LaNiO2 (R-3m)

LaNiO2 was modelled from GdNiO2 (C2/m) by replacing Gd by La.

Method
The geometry is from PBEsol (VASP, 520 eV cutoff) under symmetry constraints. Values from the machine-learned potential MACE-MPA-0 follow a separate relaxation.

Computing times, on virtual CPUs of a shared Intel Xeon server
Method | k-points | One run
PBEsol (VASP) | 12×12×12 | not given
MGGAC (VASP) | 12×12×12 | not given
HSE06 (VASP) | 7×7×7 | not given
MACE-MPA-0 | n/a | under 1 s on 1 CPU
PBEsol+DMFT (w2dynamics) | 14×14×14 | 6.4 min on 8 CPUs
One run is the wall time to compute the 4-atom cell from scratch, at fixed geometry with those k-points, plus any analysis of its bands, orbitals and charges, which differs between methods. DMFT's k-points and times are for primitive cells, which can have fewer atoms, and one run covers its bands and all the iterations of its loop.

In a related crystal, the density of states at E_F still moved on a denser k-mesh. The Fermi velocity is from interpolated bands, which at times puts it 10 to 20% too low. The density of states is a broadened average over interpolated bands, and can be 20% or more from the value at the Fermi level itself. Bulk LaNiO2 was computed with parallel spins. At its relaxed geometry under PBEsol, one antiparallel start ends within 15 meV per magnetic atom, so the true order is left open. A review of the runs doubts the band gap from HSE06 (VASP), as the run may have ended in a false, metastable or unconverged electronic or spin state.

Structure
{"space_group": "R-3m (No. 166, hexagonal axes)", "abc_angstrom": [3.868, 3.868, 16.202], "angles": [90, 90, 120], "sites": [["O", "6c", 0, 0, 0.3916], ["Ni", "3b", 0, 0, 0.5], ["La", "3a", 0, 0, 0]]}

Properties
Formation energy (eV/atom): PBEsol gives −2.191
Spin moment per atom (μB): PBEsol gives 0.25
Volume per atom (Å³): PBEsol gives 17.50, MACE-MPA-0 gives 18.89
Bulk modulus (GPa): MACE-MPA-0 gives 113
Density of states at E_F (states/eV per atom): PBEsol gives 1.12
Mean Fermi velocity (10⁵ m/s): PBEsol gives 0.9

It has no band gap in PBEsol, and the states at the Fermi level are mainly Ni d. Dynamical mean-field theory (PBEsol+DMFT in w2dynamics; U = 8.9 eV and J = 0.93 eV on Ni d; a static U of 8 eV on O p; no 4f states) describes the paramagnet at 600 K. Such results depend on U and J, and a gap is typically 0.6 eV off. The paramagnet is an insulator, whose states are 66% Ni d just below the gap and 93% just above. It has a gap of about 2.3 eV and unscreened d moments of up to 1.0 μB.

Experiment
A sample of this composition has been made, with a cell that fits P4/mmm (Lin et al., 2021).

Stability
At 0 K, MACE-MPA-0 finds it unstable, with imaginary vibration in a supercell of 32 atoms (down to 43i cm⁻¹).